Trigonal Rb2Co3MnF12 from first principles

The starting structure is that of Cs2Cu3SnF12 (R-3m), with Sn replaced by Mn, Cu replaced by Co, and Cs replaced by Rb.

Method
VASP relaxed the atoms and the lattice in PBE+U, with PBE PAW potentials (F, Mn_pv, Co, Rb_sv), a 520 eV cutoff, Gaussian smearing of 0.05 eV, U = 3.9 eV on Mn d, U = 3.32 eV on Co d and 4×4×4 k-points along the computed cell's own vectors. r2SCAN was run once at that geometry, with no U, from the same starting spins. The spins are collinear and spin–orbit coupling is left out, so no moment has an orbital part. An atom's moment is the part within a sphere round it, so the atoms' moments needn't add up to the cell's. In a test, such moments on V to Ni lay typically 0.2 to 0.4 μB from measured ordered moments. In a test, a search of spin orders like the one below ended with antiparallel spins for three in four known antiferromagnets, and with parallel ones for seven in eight ferromagnets.

Computing times, on virtual CPUs of a shared Intel Xeon server
Method | k-points | Work | Runs | Total CPU time
PBE+U (VASP) | 4×4×4 | 1 cell of 18 atoms, relaxed | 32 | 44 h
r2SCAN (VASP) | 4×4×4 | 1 cell of 18 atoms, fixed geometry | 1 | 1.8 h
A total includes any relaxation, mostly from another method's geometry, and further runs for band edges, spin states, other properties or references, whose cells and meshes can differ.

A machine-learned potential finds that the relaxed structure, once disturbed, distorts and gains about 13 meV per atom or more. The PBE+U formation energy is against the pure elements, each relaxed by the same method but with no U on Mn or Co. It includes the fitted corrections of Wang et al. (2021) that the Materials Project uses: −0.462 eV for each F, −1.668 eV for each Mn and −1.638 eV for each Co. In a test on known compounds, such values lay typically 0.05 eV per atom from measured enthalpies, and over 0.18 in one case of ten. It doesn't show whether the crystal is stable against other compounds.

Structure
The crystal is trigonal, R-3m (No. 166, hexagonal axes), with a = 7.319 Å, c = 18.475 Å. These and the sites are of the conventional cell, and the computed one has 18 atoms.

Element | Site | Position | Spin moment in PBE+U (μB) | Spin moment in r2SCAN (μB)
F | 18h | 0.4009, 0.2005, 0.0269 | 0.08 | 0.10
F | 18h | 0.0879, 0.5440, 0.1099 | 0.04 | 0.02
Mn | 3b | 0, 0, 1/2 | −3.32 | −3.30
Co | 9e | 0, 1/2, 0 | 2.87 | 2.87
Rb | 6c | 0, 0, 0.1115 | 0.00 | 0.00

Results
Property | Method and value
Net spin moment of the 18-atom cell | PBE+U gives 6.00 μB, r2SCAN gives 6.00 μB
Formation energy | PBE+U gives −2.605 eV/atom
Volume | PBE+U gives 15.87 Å³ per atom

In PBE+U the state given has antiparallel spins that don't cancel, and a gap at the computed k-points. Its spins started with sizes of 5 μB on Mn and 4 μB on Co. The crystal was first relaxed from a start with parallel spins, and two other patterns of signs were then tried at that geometry. The lower lay 42 meV per atom of Co or Mn below the first state, so it was relaxed in its turn and is the one given. The first had parallel spins, with a net moment of 12.00 μB for this cell. An order that wasn't tried may lie lower. The same was done from low starting moments on Co, which ended 92 meV per atom higher, with up to 0.9 μB on Co. The relaxation kept the symmetry of the atoms and their starting spins. Any distortions of under 0.02 Å were then averaged out.